Relaxed structures: In4AlN2Sb3

In In4AlN2Sb3, every Al atom was replaced by B or Ga. Each began in the structure of In4AlN2Sb3, and the atoms and the lattice relaxed within its symmetry.

In4AlN2Sb3 (R3m), relaxed in MS0 (VASP):
{"group": "R3m", "cell": {"a": 4.09, "c": 52.128}, "sites": [["Al", "3a", 0, 0, 0.8374], ["In", "3a", 0, 0, 0.0438], ["In", "3a", 0, 0, 0.2449], ["In", "3a", 0, 0, 0.4589], ["In", "3a", 0, 0, 0.66], ["N", "3a", 0, 0, 0.0024], ["N", "3a", 0, 0, 0.8018], ["Sb", "3a", 0, 0, 0.1921], ["Sb", "3a", 0, 0, 0.404], ["Sb", "3a", 0, 0, 0.6047]]}

In4AlN2Sb3 (R3m), relaxed in r2SCAN+D3(BJ)-ATM (our DFT code):
{"group": "R3m", "cell": {"a": 4.07, "c": 52.114}, "sites": [["Al", "3a", 0, 0, 0.1627], ["In", "3a", 0, 0, 0.3399], ["In", "3a", 0, 0, 0.5412], ["In", "3a", 0, 0, 0.7551], ["In", "3a", 0, 0, 0.9564], ["N", "3a", 0, 0, 0.1983], ["N", "3a", 0, 0, 0.9975], ["Sb", "3a", 0, 0, 0.395], ["Sb", "3a", 0, 0, 0.5959], ["Sb", "3a", 0, 0, 0.808]]}

In4AlN2Sb3 (R3m), relaxed in HSE06 (our DFT code):
{"group": "R3m", "cell": {"a": 4.075, "c": 52.227}, "sites": [["Al", "3a", 0, 0, 0.8373], ["In", "3a", 0, 0, 0.0437], ["In", "3a", 0, 0, 0.2448], ["In", "3a", 0, 0, 0.4589], ["In", "3a", 0, 0, 0.6601], ["N", "3a", 0, 0, 0.0027], ["N", "3a", 0, 0, 0.8017], ["Sb", "3a", 0, 0, 0.1919], ["Sb", "3a", 0, 0, 0.4041], ["Sb", "3a", 0, 0, 0.6049]]}

In4AlN2Sb3 (R3m), relaxed in HSE12s (our DFT code):
{"group": "R3m", "cell": {"a": 4.065, "c": 52.136}, "sites": [["Al", "3a", 0, 0, 0.1628], ["In", "3a", 0, 0, 0.3399], ["In", "3a", 0, 0, 0.5411], ["In", "3a", 0, 0, 0.7552], ["In", "3a", 0, 0, 0.9563], ["N", "3a", 0, 0, 0.1983], ["N", "3a", 0, 0, 0.9972], ["Sb", "3a", 0, 0, 0.395], ["Sb", "3a", 0, 0, 0.5959], ["Sb", "3a", 0, 0, 0.8081]]}

In4BN2Sb3 (R3m), unstable to distortion according to a learned potential, relaxed in PBEsol (our DFT code):
{"group": "R3m", "cell": {"a": 3.391, "c": 65.682}, "sites": [["B", "3a", 0, 0, 0.1684], ["In", "3a", 0, 0, 0.3427], ["In", "3a", 0, 0, 0.5383], ["In", "3a", 0, 0, 0.7663], ["In", "3a", 0, 0, 0.9637], ["N", "3a", 0, 0, 0.1901], ["N", "3a", 0, 0, 0.997], ["Sb", "3a", 0, 0, 0.3865], ["Sb", "3a", 0, 0, 0.5813], ["Sb", "3a", 0, 0, 0.8157]]}

In4BN2Sb3 (R3m), unstable to distortion according to a learned potential, relaxed in r2SCAN+D3(BJ)-ATM (our DFT code):
{"group": "R3m", "cell": {"a": 3.408, "c": 66.66}, "sites": [["B", "3a", 0, 0, 0.8319], ["In", "3a", 0, 0, 0.035], ["In", "3a", 0, 0, 0.2325], ["In", "3a", 0, 0, 0.4629], ["In", "3a", 0, 0, 0.6568], ["N", "3a", 0, 0, 0.0023], ["N", "3a", 0, 0, 0.8103], ["Sb", "3a", 0, 0, 0.1839], ["Sb", "3a", 0, 0, 0.4208], ["Sb", "3a", 0, 0, 0.6137]]}

In4BN2Sb3 (R3m), unstable to distortion according to a learned potential, relaxed in HSE06 (our DFT code):
{"group": "R3m", "cell": {"a": 3.416, "c": 66.879}, "sites": [["B", "3a", 0, 0, 0.8318], ["In", "3a", 0, 0, 0.0345], ["In", "3a", 0, 0, 0.233], ["In", "3a", 0, 0, 0.4632], ["In", "3a", 0, 0, 0.6567], ["N", "3a", 0, 0, 0.0019], ["N", "3a", 0, 0, 0.8103], ["Sb", "3a", 0, 0, 0.1838], ["Sb", "3a", 0, 0, 0.4212], ["Sb", "3a", 0, 0, 0.6136]]}

In4BN2Sb3 (R3m), unstable to distortion according to a learned potential, relaxed in LDA (CP2K):
{"group": "R3m", "cell": {"a": 3.382, "c": 65.223}, "sites": [["B", "3a", 0, 0, 0.832], ["In", "3a", 0, 0, 0.0362], ["In", "3a", 0, 0, 0.2331], ["In", "3a", 0, 0, 0.4621], ["In", "3a", 0, 0, 0.657], ["N", "3a", 0, 0, 0.0028], ["N", "3a", 0, 0, 0.8101], ["Sb", "3a", 0, 0, 0.1842], ["Sb", "3a", 0, 0, 0.4192], ["Sb", "3a", 0, 0, 0.6133]]}

In4GaN2Sb3 (R3m), relaxed in r2SCAN (our DFT code):
{"group": "R3m", "cell": {"a": 4.08, "c": 52.517}, "sites": [["Ga", "3a", 0, 0, 0.8381], ["In", "3a", 0, 0, 0.0434], ["In", "3a", 0, 0, 0.2451], ["In", "3a", 0, 0, 0.4585], ["In", "3a", 0, 0, 0.6601], ["N", "3a", 0, 0, 0.0025], ["N", "3a", 0, 0, 0.8013], ["Sb", "3a", 0, 0, 0.1922], ["Sb", "3a", 0, 0, 0.4037], ["Sb", "3a", 0, 0, 0.605]]}

In4GaN2Sb3 (R3m), relaxed in PBEsol (our DFT code):
{"group": "R3m", "cell": {"a": 4.039, "c": 52.659}, "sites": [["Ga", "3a", 0, 0, 0.8377], ["In", "3a", 0, 0, 0.0431], ["In", "3a", 0, 0, 0.245], ["In", "3a", 0, 0, 0.4586], ["In", "3a", 0, 0, 0.6604], ["N", "3a", 0, 0, 0.0023], ["N", "3a", 0, 0, 0.8011], ["Sb", "3a", 0, 0, 0.1924], ["Sb", "3a", 0, 0, 0.404], ["Sb", "3a", 0, 0, 0.6054]]}

In4GaN2Sb3 (R3m), relaxed in MS0 (VASP):
{"group": "R3m", "cell": {"a": 4.068, "c": 52.534}, "sites": [["Ga", "3a", 0, 0, 0.1621], ["In", "3a", 0, 0, 0.3398], ["In", "3a", 0, 0, 0.5416], ["In", "3a", 0, 0, 0.7548], ["In", "3a", 0, 0, 0.9565], ["N", "3a", 0, 0, 0.1987], ["N", "3a", 0, 0, 0.9976], ["Sb", "3a", 0, 0, 0.3949], ["Sb", "3a", 0, 0, 0.5962], ["Sb", "3a", 0, 0, 0.8076]]}

In4GaN2Sb3 (R3m), relaxed in r2SCAN+D3(BJ)-ATM (our DFT code):
{"group": "R3m", "cell": {"a": 4.06, "c": 52.368}, "sites": [["Ga", "3a", 0, 0, 0.162], ["In", "3a", 0, 0, 0.3398], ["In", "3a", 0, 0, 0.5415], ["In", "3a", 0, 0, 0.755], ["In", "3a", 0, 0, 0.9566], ["N", "3a", 0, 0, 0.1988], ["N", "3a", 0, 0, 0.9976], ["Sb", "3a", 0, 0, 0.3949], ["Sb", "3a", 0, 0, 0.5961], ["Sb", "3a", 0, 0, 0.8078]]}

In4GaN2Sb3 (R3m), relaxed in HSE06 (our DFT code):
{"group": "R3m", "cell": {"a": 4.069, "c": 52.465}, "sites": [["Ga", "3a", 0, 0, 0.1619], ["In", "3a", 0, 0, 0.3399], ["In", "3a", 0, 0, 0.5415], ["In", "3a", 0, 0, 0.755], ["In", "3a", 0, 0, 0.9566], ["N", "3a", 0, 0, 0.1987], ["N", "3a", 0, 0, 0.9974], ["Sb", "3a", 0, 0, 0.395], ["Sb", "3a", 0, 0, 0.5962], ["Sb", "3a", 0, 0, 0.8077]]}

In4GaN2Sb3 (R3m), relaxed in HSE12s (our DFT code):
{"group": "R3m", "cell": {"a": 4.059, "c": 52.381}, "sites": [["Ga", "3a", 0, 0, 0.838], ["In", "3a", 0, 0, 0.0434], ["In", "3a", 0, 0, 0.245], ["In", "3a", 0, 0, 0.4585], ["In", "3a", 0, 0, 0.6601], ["N", "3a", 0, 0, 0.0026], ["N", "3a", 0, 0, 0.8013], ["Sb", "3a", 0, 0, 0.1922], ["Sb", "3a", 0, 0, 0.4038], ["Sb", "3a", 0, 0, 0.6051]]}

In4GaN2Sb3 (R3m), relaxed in LDA (CP2K):
{"group": "R3m", "cell": {"a": 4.02, "c": 52.12}, "sites": [["Ga", "3a", 0, 0, 0.838], ["In", "3a", 0, 0, 0.0433], ["In", "3a", 0, 0, 0.2452], ["In", "3a", 0, 0, 0.4585], ["In", "3a", 0, 0, 0.6602], ["N", "3a", 0, 0, 0.0022], ["N", "3a", 0, 0, 0.8011], ["Sb", "3a", 0, 0, 0.1923], ["Sb", "3a", 0, 0, 0.4039], ["Sb", "3a", 0, 0, 0.6053]]}
